Relaxed structures: Sr2Au3AgGa4

One point defect at a time was put into Sr2Au3AgGa4: Sr vacancy; Au vacancy (5-fold site). The perfect cell has 30 atoms. Its lattice was held, and the atoms relaxed.

Sr2Au3AgGa4 (P-4m2), relaxed in r2SCAN:
{"group": "P-4m2", "cell": {"a": 4.505, "c": 10.549}, "sites": [["Ag", "1a", 0, 0, 0], ["Au", "1b", 0.5, 0.5, 0], ["Au", "2g", 0, 0.5, 0.3711], ["Ga", "1c", 0.5, 0.5, 0.5], ["Ga", "1d", 0, 0, 0.5], ["Ga", "2g", 0, 0.5, 0.1276], ["Sr", "2g", 0, 0.5, 0.7479]]}

Sr2Au3AgGa4 (P-4m2), relaxed in PBEsol:
{"group": "P-4m2", "cell": {"a": 4.462, "c": 10.508}, "sites": [["Ag", "1a", 0, 0, 0], ["Au", "1b", 0.5, 0.5, 0], ["Au", "2g", 0, 0.5, 0.3702], ["Ga", "1c", 0.5, 0.5, 0.5], ["Ga", "1d", 0, 0, 0.5], ["Ga", "2g", 0, 0.5, 0.1281], ["Sr", "2g", 0, 0.5, 0.7479]]}

Sr2Au3AgGa4 (P-4m2), relaxed in r2SCAN+rVV10:
{"group": "P-4m2", "cell": {"a": 4.475, "c": 10.516}, "sites": [["Ag", "1a", 0, 0, 0], ["Au", "1b", 0.5, 0.5, 0], ["Au", "2g", 0, 0.5, 0.3709], ["Ga", "1c", 0.5, 0.5, 0.5], ["Ga", "1d", 0, 0, 0.5], ["Ga", "2g", 0, 0.5, 0.1282], ["Sr", "2g", 0, 0.5, 0.7477]]}

A neutral Sr vacancy in Sr2Au3AgGa4 (P-4m2), 30-atom cell, relaxed in r2SCAN:
29
Lattice="4.5052 4.5052 0 -9.0103 4.5052 0 0 0 10.5485" pbc="T T T"
Au 2.106 2.363 0.025
Ag -0.11 0.204 0.082
Ga -6.716 4.469 1.105
Ga -2.109 4.324 1.516
Ga 2.174 4.568 1.485
Sr -4.512 6.758 2.517
Sr -0.029 6.765 2.743
Au -6.767 4.509 3.65
Au 2.326 4.429 4.016
Au -2.363 4.6 4.039
Ga -2.168 2.25 5.185
Ga -8.883 4.443 5.227
Ga -0.005 4.411 5.184
Ga -6.696 6.628 5.229
Ga -4.67 4.642 5.281
Ga -2.392 6.913 5.279
Au -4.55 2.295 6.488
Au 0.066 2.181 6.574
Au -4.522 6.773 6.866
Sr -2.267 4.521 7.778
Sr 2.261 4.491 7.82
Sr -6.763 4.51 8.047
Ga -0.09 2.334 9.121
Ga 0.046 6.705 9.081
Ga -4.514 6.809 9.46
Au -2.279 2.227 10.536
Ag -4.311 4.393 10.529
Ag 0.011 4.504 10.547
Au -2.13 6.552 10.545

A neutral Sr vacancy in Sr2Au3AgGa4 (P-4m2), 30-atom cell, relaxed in PBEsol:
29
Lattice="4.462 4.462 0 -8.924 4.462 0 0 0 10.5082" pbc="T T T"
Au 2.086 2.34 0.024
Ag -0.114 0.193 0.072
Ga -6.653 4.427 1.106
Ga -2.085 4.285 1.509
Ga 2.152 4.522 1.48
Sr -4.464 6.688 2.507
Sr -0.029 6.704 2.726
Au -6.703 4.467 3.639
Au 2.3 4.389 3.987
Au -2.336 4.553 4.011
Ga -2.159 2.228 5.173
Ga -0.005 4.383 5.172
Ga -6.633 6.573 5.213
Ga -4.344 8.863 5.212
Ga -4.616 4.588 5.263
Ga -2.359 6.839 5.261
Au -4.501 2.269 6.478
Au 0.06 2.165 6.559
Au -4.478 6.708 6.839
Sr 2.24 4.447 7.794
Sr -2.246 4.479 7.754
Sr -6.699 4.468 8.013
Ga 0.045 6.643 9.039
Ga -0.089 2.312 9.085
Ga -4.472 6.74 9.415
Au -2.259 2.204 10.495
Ag -4.269 4.349 10.49
Ag 0.014 4.467 10.5
Au -2.109 6.493 10.506

A neutral Sr vacancy in Sr2Au3AgGa4 (P-4m2), 30-atom cell, relaxed in r2SCAN+rVV10:
29
Lattice="4.4752 4.4752 0 -8.9504 4.4752 0 0 0 10.5155" pbc="T T T"
Au 2.083 2.356 0.032
Ag -0.119 0.213 0.092
Ga -6.665 4.434 1.082
Ga -2.077 4.278 1.534
Ga 2.149 4.545 1.497
Sr -4.479 6.71 2.498
Sr -0.034 6.723 2.741
Au -6.732 4.489 3.611
Au 2.318 4.391 4.008
Au -2.354 4.576 4.039
Ga -2.148 2.232 5.166
Ga -8.817 4.408 5.213
Ga -0.003 4.376 5.164
Ga -6.647 6.577 5.216
Ga -4.655 4.619 5.261
Ga -2.384 6.882 5.26
Au -4.52 2.281 6.452
Au 0.07 2.161 6.555
Au -4.493 6.729 6.861
Sr -2.253 4.492 7.744
Sr 2.246 4.461 7.795
Sr -6.717 4.48 8.032
Ga 0.05 6.656 9.033
Ga -0.097 2.324 9.085
Ga -4.485 6.768 9.442
Au -2.267 2.212 10.505
Ag -4.265 4.357 10.494
Ag 0.012 4.477 10.513
Au -2.107 6.495 10.511

A neutral Au vacancy (5-fold site) in Sr2Au3AgGa4 (P-4m2), 30-atom cell, relaxed in r2SCAN:
29
Lattice="4.5052 4.5052 0 -9.0103 4.5052 0 0 0 10.5485" pbc="T T T"
Ga 2.253 4.505 1.127
Ga -6.687 4.434 1.463
Ga -2.323 4.577 1.463
Sr 0 2.253 2.51
Sr -4.494 2.248 2.742
Sr -4.516 6.763 2.742
Au 2.253 4.505 3.685
Au -2.163 4.42 4.045
Au -6.848 4.591 4.045
Ga -1.981 2.127 5.347
Ga 1.981 2.378 5.347
Ga -4.505 4.505 5.294
Ga -2.253 6.758 5.294
Ga -0.125 0.28 5.354
Ga 0.125 4.225 5.354
Au 0.125 6.625 6.467
Au -4.63 6.891 6.467
Sr -6.782 4.538 7.819
Sr -2.228 4.473 7.819
Sr 2.253 4.505 8.027
Ga -4.581 2.33 9.053
Ga -4.429 6.68 9.053
Ga 0 2.253 9.479
Au -2.397 2.384 10.542
Ag -4.505 4.505 10.541
Ag -0.136 4.658 10.538
Au -6.614 6.627 10.542
Au -2.253 6.758 10.537
Ag -4.37 8.857 10.538

A neutral Au vacancy (5-fold site) in Sr2Au3AgGa4 (P-4m2), 30-atom cell, relaxed in PBEsol:
29
Lattice="4.462 4.462 0 -8.924 4.462 0 0 0 10.5082" pbc="T T T"
Ga 2.231 4.462 1.146
Ga -6.626 4.395 1.456
Ga -2.298 4.529 1.456
Sr 0 2.231 2.5
Sr -4.475 6.701 2.727
Sr 0.013 6.685 2.727
Au 2.231 4.462 3.701
Au -2.149 4.384 4.01
Au -6.775 4.54 4.01
Ga -0.107 0.277 5.345
Ga -1.963 2.124 5.337
Ga 1.963 2.338 5.337
Ga 0.107 4.185 5.345
Ga -4.462 4.462 5.275
Ga -2.231 6.693 5.274
Au 0.122 6.564 6.457
Au -4.584 6.822 6.457
Sr -2.212 4.436 7.791
Sr -6.712 4.488 7.791
Sr 2.231 4.462 7.991
Ga -4.533 2.305 9.016
Ga -4.391 6.619 9.016
Ga 0 2.231 9.386
Au -2.364 2.354 10.498
Ag -4.462 4.462 10.499
Ag -0.129 4.604 10.494
Au -6.56 6.57 10.498
Au -2.231 6.693 10.496
Ag -4.333 8.782 10.494

A neutral Au vacancy (5-fold site) in Sr2Au3AgGa4 (P-4m2), 30-atom cell, relaxed in r2SCAN+rVV10:
29
Lattice="4.4752 4.4752 0 -8.9504 4.4752 0 0 0 10.5155" pbc="T T T"
Ga 2.238 4.475 1.135
Ga -6.642 4.404 1.461
Ga -2.308 4.546 1.461
Sr 0 2.238 2.5
Sr -4.488 6.72 2.736
Sr 0.013 6.705 2.736
Au 2.238 4.475 3.685
Au -2.15 4.392 4.026
Au -6.801 4.558 4.026
Ga -0.118 0.285 5.345
Ga -1.962 2.12 5.337
Ga 1.962 2.356 5.337
Ga 0.118 4.191 5.345
Ga -4.475 4.475 5.277
Ga -2.238 6.713 5.276
Au 0.124 6.58 6.447
Au -4.599 6.845 6.447
Sr -2.213 4.444 7.793
Sr -6.737 4.507 7.793
Sr 2.238 4.475 8
Ga -4.551 2.316 9.018
Ga -4.399 6.635 9.018
Ga 0 2.238 9.423
Au -2.377 2.365 10.509
Ag -4.475 4.475 10.507
Ag -0.133 4.625 10.504
Au -6.573 6.585 10.509
Au -2.238 6.713 10.504
Ag -4.342 8.801 10.504
